NiAu4Li (P4/mmm)

This crystal was modelled from NiAu4Ag (P4/mmm) by replacing Ag by Li.

How was it computed?
We optimised the atoms and lattice with plane-wave r2SCAN, keeping the symmetry. For comparison we relaxed it with the hybrid HSE06, PBEsol and the machine-learned potential SevenNet-l3i5.

Computing times, on virtual CPUs of a shared Intel Xeon server
Method | k-points | One run
r2SCAN | 12×12×3 | 2.1 min on 1 CPU
PBEsol | 12×12×3 | 1.7 min on 1 CPU
r2SCAN+rVV10 | 12×12×3 | 55 s on 1 CPU
HSE06 | 10×10×3 | 86 s on 4 CPUs
SevenNet-l3i5 | n/a | 1.8 s on 1 CPU
One run is the wall time to compute the 6-atom cell from scratch, at fixed geometry with those k-points, plus any analysis of its bands, orbitals and charges, which differs between methods.

The properties listed below are for a state with no moment on Ni. HSE06 tends to make a metal's bands too wide and its moments too large, so a GGA is often nearer to measurement. The density of states is a broadened average over interpolated bands, and can be 20% or more from the value at the Fermi level itself.

Where are the atoms?
The crystal is tetragonal (P4/mmm). Its primitive cell in fractional coordinates:
a, b, c = 2.815, 2.815, 11.775 Å; α, β, γ = 90°, 90°, 90°
Ni 0 0 0
Li 0.5 0.5 0.5
Au 0 0 0.3395
Au 0 0 0.6605
Au 0.5 0.5 0.1484
Au 0.5 0.5 0.8516

What does the calculation predict?
Property | r2SCAN | HSE06 | PBEsol | SevenNet-l3i5
Formation energy (eV/atom) | −0.140 | −0.098 | −0.144 | −0.111
Volume per atom (Å³) | 15.55 | 15.56 | 15.13 | 16.28
Bulk modulus (GPa) | n/a | n/a | 119 | 105
Density of states at E_F (states/eV per atom) | 0.49 | 0.31 | 0.48 | n/a
Highest phonon at Γ (cm⁻¹) | 371 | 371 | 391 | 451

It has no band gap in r2SCAN. It has none in HSE06 either.

What is known of its stability?
At 0 K, r2SCAN finds no imaginary vibration at the zone centre, though SevenNet-l3i5 finds it unstable, with imaginary vibration in a supercell of 24 atoms (down to 29i cm⁻¹).